Relaxed structures: SnSi7

Biaxial strain was applied to SnSi7 in the (0001) plane. Positive strain is tensile. The atoms and the rest of the lattice relaxed, so that the only stress is the imposed one.

SnSi7 (R3m), -2% biaxial strain in the (0001) plane, relaxed in PBE (VASP):
{"group": "R3m", "cell": {"a": 3.885, "c": 39.412}, "sites": [["Si", "3a", 0, 0, 0.0576], ["Si", "3a", 0, 0, 0.3112], ["Si", "3a", 0, 0, 0.3713], ["Si", "3a", 0, 0, 0.5646], ["Si", "3a", 0, 0, 0.6247], ["Si", "3a", 0, 0, 0.8187], ["Si", "3a", 0, 0, 0.8782], ["Sn", "3a", 0, 0, 0.1238]]}

SnSi7 (R3m), -1% biaxial strain in the (0001) plane, relaxed in PBE (VASP):
{"group": "R3m", "cell": {"a": 3.924, "c": 39.21}, "sites": [["Si", "3a", 0, 0, 0.0575], ["Si", "3a", 0, 0, 0.311], ["Si", "3a", 0, 0, 0.3715], ["Si", "3a", 0, 0, 0.5644], ["Si", "3a", 0, 0, 0.6248], ["Si", "3a", 0, 0, 0.8184], ["Si", "3a", 0, 0, 0.8783], ["Sn", "3a", 0, 0, 0.1241]]}

SnSi7 (R3m), +1% biaxial strain in the (0001) plane, relaxed in PBE (VASP):
{"group": "R3m", "cell": {"a": 4.004, "c": 38.873}, "sites": [["Si", "3a", 0, 0, 0.1217], ["Si", "3a", 0, 0, 0.1823], ["Si", "3a", 0, 0, 0.375], ["Si", "3a", 0, 0, 0.436], ["Si", "3a", 0, 0, 0.6281], ["Si", "3a", 0, 0, 0.6892], ["Si", "3a", 0, 0, 0.9425], ["Sn", "3a", 0, 0, 0.8752]]}

SnSi7 (R3m), +2% biaxial strain in the (0001) plane, relaxed in PBE (VASP):
{"group": "R3m", "cell": {"a": 4.043, "c": 38.726}, "sites": [["Si", "3a", 0, 0, 0.0574], ["Si", "3a", 0, 0, 0.3107], ["Si", "3a", 0, 0, 0.372], ["Si", "3a", 0, 0, 0.5638], ["Si", "3a", 0, 0, 0.6251], ["Si", "3a", 0, 0, 0.8175], ["Si", "3a", 0, 0, 0.8783], ["Sn", "3a", 0, 0, 0.1251]]}

SnSi7 (R3m), +2% biaxial strain in the (0001) plane, other dimensions held, relaxed in PBE (VASP):
{"group": "R3m", "cell": {"a": 4.043, "c": 39.042}, "sites": [["Si", "3a", 0, 0, 0.0575], ["Si", "3a", 0, 0, 0.3108], ["Si", "3a", 0, 0, 0.3719], ["Si", "3a", 0, 0, 0.5639], ["Si", "3a", 0, 0, 0.625], ["Si", "3a", 0, 0, 0.8176], ["Si", "3a", 0, 0, 0.8782], ["Sn", "3a", 0, 0, 0.125]]}
